Computed properties of KEuHfWO6 (F-43m)

This crystal was built from NaEuHfWO6 (F-43m) by replacing Na by K.

Structure relaxed by PBEsol in a DFT program. Relaxed separately: the machine-learned potential SevenNet-0.

Computing times, on virtual CPUs of a shared Intel Xeon (Granite Rapids) server
Method | k-points | One run
PBEsol | 7×7×7 | 3.2 min on 1 CPU
SevenNet-0 | n/a | under 1 s on 1 CPU
One run is the wall time to compute the 10-atom cell from scratch, at fixed geometry with those k-points, plus any analysis of its bands, orbitals and charges, which differs between methods.

A machine-learned potential finds that this structure, once disturbed, distorts and gains at least 10 meV per atom. The density of states is a broadened average over interpolated bands, and can be 20% or more from the value at the Fermi level itself. The orbitals' densities at the program's own Fermi level add up to more than the PBEsol density of states. Two such values in three are over 10% too low, and some by half. PBEsol often misses the gap of magnetic compounds like this one. PBEsol: Without U the 4f levels lie too near the Fermi level. Bulk KEuHfWO6 was computed with parallel spins. At its relaxed geometry under PBEsol, the lower of two antiparallel starts ends within 15 meV per magnetic atom, so the true order is left open.

Property | Method and value
Formation energy (eV/atom) | PBEsol gives −2.770
Spin moment per atom (μB) | PBEsol gives 0.69
Volume per atom (Å³) | PBEsol gives 12.91, SevenNet-0 gives 13.62
Density of states at E_F (states/eV per atom) | PBEsol gives 0.31

It has no band gap in PBEsol, and the states at the Fermi level are mainly Eu f and W d.

At 0 K, SevenNet-0 finds it unstable, with imaginary vibration at the zone centre (down to 122i cm⁻¹).

The crystal is cubic (F-43m). Its primitive cell in fractional coordinates:
a, b, c = 5.672, 5.672, 5.672 Å; α, β, γ = 60°, 60°, 60°
O 0.7429 0.2571 0.2571
O 0.2571 0.7429 0.7429
O 0.2571 0.7429 0.2571
O 0.7429 0.2571 0.7429
O 0.2571 0.2571 0.7429
O 0.7429 0.7429 0.2571
K 0.25 0.25 0.25
Eu 0.75 0.75 0.75
Hf 0 0 0
W 0.5 0.5 0.5